Computed properties of AgGa2Al5 (Fmmm)

The starting structure is a calculated one from the Alexandria database (agm003470786).

We optimised the atoms and lattice with plane-wave PBEsol in our DFT code, keeping the symmetry. For comparison we relaxed it with the machine-learned potential PET-MAD-S 1.6, r2SCAN (GPAW) and the hybrid HSE03 (our DFT code).

Computing times, on virtual CPUs of a shared AMD EPYC server
Method | k-points | One run
PBEsol (our DFT code) | 7×7×9 | 43 s on 1 CPU
MS-PBEl (VASP) | 7×7×9 | not given
r2SCAN (GPAW) | 7×7×9 | not given
HSE03 (our DFT code) | 6×6×7 | 52 s on 4 CPUs
HSE06 (our DFT code) | 6×6×7 | 52 s on 4 CPUs
PET-MAD-S 1.6 | n/a | under 1 s on 1 CPU
One run is the wall time to compute the 8-atom cell from scratch, at fixed geometry with those k-points, plus any analysis of its bands, orbitals and charges, which differs between methods.

The relaxed crystal lies within 0.1 Å of the higher symmetry I4/mmm. In a test of crystals so near a higher symmetry, about one in twenty had stopped over 1 meV per atom short of its minimum. PBEsol: This metal's shear constants change too much with the k-mesh or smearing to give. HSE03 tends to make a metal's bands too wide and its moments too large, so a GGA is often nearer to measurement. HSE03 is the screened hybrid HSE with about the range that was first printed for it, which is shorter than HSE06's. The density of states is a broadened average over interpolated bands, and can be 20% or more from the value at the Fermi level itself.

The crystal is orthorhombic (Fmmm). Its primitive cell in fractional coordinates:
a, b, c = 5.686, 5.686, 5.715 Å; α, β, γ = 119.68°, 119.68°, 90.26°
Al 0.5 0.5 0
Al 0 0 0.5
Al 0.5 0.5 0.5
Al 0 0.5 0.5
Al 0.5 0 0.5
Ga 0 0.5 0
Ga 0.5 0 0
Ag 0 0 0

Formation energy (eV/atom): PBEsol gives 0.008, PET-MAD-S 1.6 gives 0.041, r2SCAN gives 0.067
Volume per atom (Å³): PBEsol gives 16.45, PET-MAD-S 1.6 gives 16.13, r2SCAN gives 16.45, HSE03 gives 16.82
Bulk modulus (GPa): PBEsol gives 78, PET-MAD-S 1.6 gives 85
Density of states at E_F (states/eV per atom): PBEsol gives 0.33, r2SCAN gives 0.30, HSE03 gives 0.31
Highest phonon at Γ (cm⁻¹): PBEsol gives 318, PET-MAD-S 1.6 gives 318

It has no band gap in PBEsol. It has none in HSE03 or HSE06 either.

At 0 K, PBEsol finds no imaginary vibration at the zone centre.